Monoclinic NiCu4Al2 from first principles

The starting structure is that of Cu (Fm-3m), with 1/7 of the Cu replaced by Ni and 2/7 of the Cu replaced by Al in one ordered arrangement.

We optimised the atoms and lattice with plane-wave r2SCAN in our DFT code, keeping the symmetry. For comparison we relaxed it with PBEsol (our DFT code) and the machine-learned potential SevenNet-0.

Computing times, on virtual CPUs of a shared Intel Xeon server
Method | k-points | One run
r2SCAN (our DFT code) | 12×12×7 | 3.5 min on 4 CPUs
r2SCAN (VASP) | 12×12×7 | not given
PBEsol (our DFT code) | 12×12×7 | 3.1 min on 4 CPUs
r2SCAN (our DFT code, second run) | 12×12×7 | 10 min on 2 CPUs
mTASK (VASP) | 12×12×7 | not given
HSE06 (our DFT code) | 11×11×7 | 6 min on 12 CPUs
HSEsol (our DFT code) | 11×11×7 | 5.5 min on 12 CPUs
SevenNet-0 | n/a | under 1 s on 1 CPU
One run is the wall time to compute the 7-atom cell from scratch, at fixed geometry with those k-points, plus any analysis of its bands, orbitals and charges, which differs between methods.

The properties listed below are for a state with no moment on Ni. The density of states is a broadened average over interpolated bands, and can be 20% or more from the value at the Fermi level itself.

Monoclinic, Cm (No. 8), with a = 8.384 Å, b = 3.585 Å, c = 5.627 Å, β = 95.6°
Al 2a (0.710, 0, 0.137), 2a (0.432, 0, 0.306)
Ni 2a (0.146, 0, 0.416)
Cu 2a (0.996, 0, 0.997), 2a (0.858, 0, 0.578), 2a (0.575, 0, 0.713), 2a (0.284, 0, 0.853)

At 0 K, PBEsol finds no imaginary vibration at the zone centre.

Property | Method and value
Formation energy (eV/atom) | r2SCAN gives −0.212, PBEsol gives −0.216, SevenNet-0 gives −0.243
Volume per atom (Å³) | r2SCAN gives 12.02, PBEsol gives 11.94, SevenNet-0 gives 12.30
Bulk modulus (GPa) | PBEsol gives 154, SevenNet-0 gives 130
Density of states at E_F (states/eV per atom) | r2SCAN gives 0.31, PBEsol gives 0.33
Shear modulus (GPa) | PBEsol gives 48, SevenNet-0 gives 33
Debye temperature from elasticity (K) | PBEsol gives 376, SevenNet-0 gives 313
Highest phonon at Γ (cm⁻¹) | PBEsol gives 391, SevenNet-0 gives 345

It has no band gap in r2SCAN. It has none in HSE06 or HSEsol either. The force field EAM disagrees on the bulk modulus, giving 80 GPa.